Relaxed structures: AgCNS

A uniaxial stress strained AgCNS along [001]. Positive strain is tensile. The atoms and the rest of the lattice relaxed, so that the only stress is the imposed one.

AgCNS (Pnnm), -2% uniaxial strain along [001], relaxed in r2SCAN (VASP):
{"group": "Pnnm", "cell": {"a": 6.986, "b": 11.289, "c": 4.025}, "sites": [["Ag", "4g", 0.167, 0.1407, 0], ["C", "4g", 0.1504, 0.3717, 0.5], ["N", "4g", 0.249, 0.4557, 0.5], ["S", "4g", 0.0174, 0.2516, 0.5]]}

AgCNS (Pnnm), -2% uniaxial strain along [001], relaxed in PBEsol (VASP):
{"group": "Pnnm", "cell": {"a": 6.916, "b": 11.233, "c": 3.993}, "sites": [["Ag", "4g", 0.1863, 0.1486, 0], ["C", "4g", 0.1558, 0.3757, 0.5], ["N", "4g", 0.2469, 0.4642, 0.5], ["S", "4g", 0.0317, 0.2502, 0.5]]}

AgCNS (Pnnm), -1% uniaxial strain along [001], relaxed in r2SCAN (VASP):
{"group": "Pnnm", "cell": {"a": 6.962, "b": 11.273, "c": 4.066}, "sites": [["Ag", "4g", 0.1665, 0.1417, 0], ["C", "4g", 0.1513, 0.3716, 0.5], ["N", "4g", 0.2498, 0.4559, 0.5], ["S", "4g", 0.0188, 0.2509, 0.5]]}

AgCNS (Pnnm), -1% uniaxial strain along [001], relaxed in PBEsol (VASP):
{"group": "Pnnm", "cell": {"a": 6.892, "b": 11.212, "c": 4.034}, "sites": [["Ag", "4g", 0.1857, 0.1495, 0], ["C", "4g", 0.1567, 0.3755, 0.5], ["N", "4g", 0.2475, 0.4644, 0.5], ["S", "4g", 0.033, 0.2494, 0.5]]}

AgCNS (Pnnm), +1% uniaxial strain along [001], relaxed in r2SCAN (VASP):
{"group": "Pnnm", "cell": {"a": 6.92, "b": 11.222, "c": 4.148}, "sites": [["Ag", "4g", 0.1651, 0.1434, 0], ["C", "4g", 0.1525, 0.3712, 0.5], ["N", "4g", 0.2494, 0.9564, 0], ["S", "4g", 0.0208, 0.2493, 0.5]]}

AgCNS (Pnnm), +1% uniaxial strain along [001], relaxed in PBEsol (VASP):
{"group": "Pnnm", "cell": {"a": 6.844, "b": 11.168, "c": 4.116}, "sites": [["Ag", "4g", 0.1842, 0.1512, 0], ["C", "4g", 0.1584, 0.3753, 0.5], ["N", "4g", 0.2487, 0.4649, 0.5], ["S", "4g", 0.0356, 0.248, 0.5]]}

AgCNS (Pnnm), +2% uniaxial strain along [001], relaxed in r2SCAN (VASP):
{"group": "Pnnm", "cell": {"a": 6.897, "b": 11.198, "c": 4.189}, "sites": [["Ag", "4g", 0.1643, 0.1442, 0], ["C", "4g", 0.1531, 0.3709, 0.5], ["N", "4g", 0.2489, 0.9565, 0], ["S", "4g", 0.0218, 0.2484, 0.5]]}

AgCNS (Pnnm), +2% uniaxial strain along [001], relaxed in PBEsol (VASP):
{"group": "Pnnm", "cell": {"a": 6.819, "b": 11.147, "c": 4.156}, "sites": [["Ag", "4g", 0.1838, 0.1521, 0], ["C", "4g", 0.1592, 0.3751, 0.5], ["N", "4g", 0.2494, 0.4651, 0.5], ["S", "4g", 0.037, 0.2472, 0.5]]}

AgCNS (Pnnm), +2% uniaxial strain along [001], other dimensions held, relaxed in r2SCAN (VASP):
{"group": "Pnnm", "cell": {"a": 6.942, "b": 11.246, "c": 4.189}, "sites": [["Ag", "4g", 0.1687, 0.1452, 0], ["C", "4g", 0.1551, 0.3717, 0.5], ["N", "4g", 0.2491, 0.9575, 0], ["S", "4g", 0.0259, 0.249, 0.5]]}

AgCNS (Pnnm), +2% uniaxial strain along [001], other dimensions held, relaxed in PBEsol (VASP):
{"group": "Pnnm", "cell": {"a": 6.868, "b": 11.19, "c": 4.156}, "sites": [["Ag", "4g", 0.1885, 0.1538, 0], ["C", "4g", 0.1612, 0.3766, 0.5], ["N", "4g", 0.2484, 0.4671, 0.5], ["S", "4g", 0.042, 0.2483, 0.5]]}
